Relaxed structures: VSe

In VSe, one V atom in 16 was replaced by Na, Mg or Co. All runs used one cell of 32 atoms, in which the atoms and the lattice relaxed.

Na substituting for V in VSe (Cmcm), 1 in 16, spin-polarized, relaxed in r2SCAN:
{"group": "C2/m", "cell": {"a": 12.147, "b": 15.334, "c": 8.82, "beta": 133.5}, "sites": [["Na", "2a", 0, 0, 0], ["Se", "4i", 0.0435, 0, 0.3454], ["Se", "4i", 0.044, 0.5, 0.3395], ["Se", "8j", 0.0454, 0.2487, 0.3387], ["Se", "8j", 0.2046, 0.3744, 0.1619], ["Se", "8j", 0.2141, 0.1273, 0.1651], ["V", "2b", 0, 0.5, 0], ["V", "4e", 0.25, 0.25, 0], ["V", "4g", 0, 0.2477, 0], ["V", "4h", 0, 0.1239, 0.5], ["V", "4h", 0, 0.3722, 0.5], ["V", "4i", 0.2497, 0.5, 0.002], ["V", "8j", 0.2498, 0.3753, 0.5017]]}

Na substituting for V in VSe (Cmcm), 1 in 16, spin-polarized, relaxed in PBEsol:
{"group": "C2/m", "cell": {"a": 11.891, "b": 15.119, "c": 8.481, "beta": 134.51}, "sites": [["Na", "2a", 0, 0, 0], ["Se", "4i", 0.1945, 0.5, 0.6431], ["Se", "4i", 0.2003, 0, 0.6567], ["Se", "8j", 0.0463, 0.3738, 0.8459], ["Se", "8j", 0.0526, 0.1269, 0.8422], ["Se", "8j", 0.2028, 0.2525, 0.654], ["V", "2b", 0, 0.5, 0], ["V", "4e", 0.25, 0.25, 0], ["V", "4g", 0, 0.2467, 0], ["V", "4h", 0, 0.1288, 0.5], ["V", "4h", 0, 0.3769, 0.5], ["V", "4i", 0.2408, 0.5, 0.9876], ["V", "8j", 0.2494, 0.1254, 0.5048]]}

Mg substituting for V in VSe (Cmcm), 1 in 16, spin-polarized, relaxed in r2SCAN:
{"group": "C2/m", "cell": {"a": 12.11, "b": 15.345, "c": 8.809, "beta": 133.37}, "sites": [["Mg", "2a", 0, 0, 0], ["Se", "4i", 0.0443, 0, 0.3403], ["Se", "4i", 0.0447, 0.5, 0.3391], ["Se", "8j", 0.0444, 0.2493, 0.3386], ["Se", "8j", 0.2048, 0.3744, 0.1607], ["Se", "8j", 0.209, 0.1254, 0.1639], ["V", "2b", 0, 0.5, 0], ["V", "4e", 0.25, 0.25, 0], ["V", "4g", 0, 0.2485, 0], ["V", "4h", 0, 0.1245, 0.5], ["V", "4h", 0, 0.3741, 0.5], ["V", "4i", 0.247, 0.5, 0.0004], ["V", "8j", 0.2483, 0.3745, 0.4973]]}

Mg substituting for V in VSe (Cmcm), 1 in 16, spin-polarized, relaxed in PBEsol:
{"group": "C2/m", "cell": {"a": 11.87, "b": 15.131, "c": 8.465, "beta": 134.46}, "sites": [["Mg", "2a", 0, 0, 0], ["Se", "4i", 0.0452, 0.5, 0.344], ["Se", "4i", 0.0521, 0, 0.3536], ["Se", "8j", 0.048, 0.2483, 0.3463], ["Se", "8j", 0.2009, 0.3749, 0.15], ["Se", "8j", 0.2066, 0.1267, 0.1605], ["V", "2b", 0, 0.5, 0], ["V", "4e", 0.25, 0.25, 0], ["V", "4g", 0, 0.25, 0], ["V", "4h", 0, 0.1239, 0.5], ["V", "4h", 0, 0.3731, 0.5], ["V", "4i", 0.2494, 0, 0.9962], ["V", "8j", 0.2425, 0.3739, 0.4871]]}

Mg substituting for V in VSe (Cmcm), 1 in 16, spin-polarized, relaxed in HSE06:
{"group": "C2/m", "cell": {"a": 12.19, "b": 15.354, "c": 8.865, "beta": 133.38}, "sites": [["Mg", "2a", 0, 0, 0], ["Se", "4i", 0.0438, 0, 0.3391], ["Se", "4i", 0.0442, 0.5, 0.3383], ["Se", "8j", 0.044, 0.2494, 0.3378], ["Se", "8j", 0.2053, 0.3745, 0.1617], ["Se", "8j", 0.2089, 0.1252, 0.1642], ["V", "2b", 0, 0.5, 0], ["V", "4e", 0.25, 0.25, 0], ["V", "4g", 0, 0.2487, 0], ["V", "4h", 0, 0.1247, 0.5], ["V", "4h", 0, 0.3742, 0.5], ["V", "4i", 0.2477, 0.5, 0.0004], ["V", "8j", 0.2488, 0.3746, 0.4982]]}

Mg substituting for V in VSe (Cmcm), 1 in 16, spin-polarized, relaxed in HISS:
{"group": "C2/m", "cell": {"a": 12.34, "b": 15.351, "c": 8.96, "beta": 133.47}, "sites": [["Mg", "2a", 0, 0, 0], ["Se", "4i", 0.043, 0, 0.337], ["Se", "4i", 0.0435, 0.5, 0.3368], ["Se", "8j", 0.0433, 0.2496, 0.3364], ["Se", "8j", 0.2062, 0.3746, 0.1633], ["Se", "8j", 0.2088, 0.1251, 0.165], ["V", "2b", 0, 0.5, 0], ["V", "4e", 0.25, 0.25, 0], ["V", "4g", 0, 0.2489, 0], ["V", "4h", 0, 0.1248, 0.5], ["V", "4h", 0, 0.3744, 0.5], ["V", "4i", 0.2481, 0.5, 0], ["V", "8j", 0.2493, 0.3748, 0.4988]]}

Co substituting for V in VSe (Cmcm), 1 in 16, spin-polarized, relaxed in r2SCAN:
{"group": "C2/m", "cell": {"a": 11.979, "b": 15.316, "c": 8.76, "beta": 133.04}, "sites": [["Co", "2a", 0, 0, 0], ["Se", "4i", 0.0413, 0.5, 0.3357], ["Se", "4i", 0.0467, 0, 0.3369], ["Se", "8j", 0.0442, 0.2492, 0.3387], ["Se", "8j", 0.205, 0.1245, 0.164], ["Se", "8j", 0.2059, 0.3759, 0.1587], ["V", "2b", 0, 0.5, 0], ["V", "4e", 0.25, 0.25, 0], ["V", "4g", 0, 0.2496, 0], ["V", "4h", 0, 0.1235, 0.5], ["V", "4h", 0, 0.3737, 0.5], ["V", "4i", 0.2438, 0, 0.0013], ["V", "8j", 0.247, 0.3747, 0.4944]]}

Co substituting for V in VSe (Cmcm), 1 in 16, spin-polarized, relaxed in PBEsol:
{"group": "C2/m", "cell": {"a": 11.708, "b": 15.038, "c": 8.393, "beta": 134.08}, "sites": [["Co", "2a", 0, 0, 0], ["Se", "4i", 0.0412, 0.5, 0.3395], ["Se", "4i", 0.0563, 0, 0.3438], ["Se", "8j", 0.0472, 0.2475, 0.3461], ["Se", "8j", 0.1995, 0.1252, 0.1631], ["Se", "8j", 0.2027, 0.3775, 0.1453], ["V", "2b", 0, 0.5, 0], ["V", "4e", 0.25, 0.25, 0], ["V", "4g", 0, 0.2539, 0], ["V", "4h", 0, 0.1207, 0.5], ["V", "4h", 0, 0.3725, 0.5], ["V", "4i", 0.24, 0, 0.0014], ["V", "8j", 0.2378, 0.3739, 0.4757]]}

Co substituting for V in VSe (Cmcm), 1 in 16, spin-polarized, relaxed in HSE06:
{"group": "C2/m", "cell": {"a": 12.096, "b": 15.336, "c": 8.833, "beta": 133.15}, "sites": [["Co", "2a", 0, 0, 0], ["Se", "4i", 0.0425, 0.5, 0.3363], ["Se", "4i", 0.0451, 0, 0.3358], ["Se", "8j", 0.0437, 0.2496, 0.3378], ["Se", "8j", 0.2054, 0.1242, 0.1636], ["Se", "8j", 0.2061, 0.3753, 0.1607], ["V", "2b", 0, 0.5, 0], ["V", "4e", 0.25, 0.25, 0], ["V", "4g", 0, 0.2495, 0], ["V", "4h", 0, 0.1241, 0.5], ["V", "4h", 0, 0.3744, 0.5], ["V", "4i", 0.248, 0, 0.0005], ["V", "8j", 0.2483, 0.3747, 0.4967]]}

Co substituting for V in VSe (Cmcm), 1 in 16, spin-polarized, relaxed in HISS:
{"group": "C2/m", "cell": {"a": 12.269, "b": 15.332, "c": 8.932, "beta": 133.33}, "sites": [["Co", "2a", 0, 0, 0], ["Se", "4i", 0.0427, 0.5, 0.3358], ["Se", "4i", 0.0438, 0, 0.3337], ["Se", "8j", 0.043, 0.2498, 0.3365], ["Se", "8j", 0.2055, 0.1239, 0.1638], ["Se", "8j", 0.2067, 0.375, 0.1628], ["V", "2b", 0, 0.5, 0], ["V", "4e", 0.25, 0.25, 0], ["V", "4g", 0, 0.2493, 0], ["V", "4h", 0, 0.1243, 0.5], ["V", "4h", 0, 0.3748, 0.5], ["V", "4i", 0.2494, 0, 0.0005], ["V", "8j", 0.2491, 0.3748, 0.4982]]}
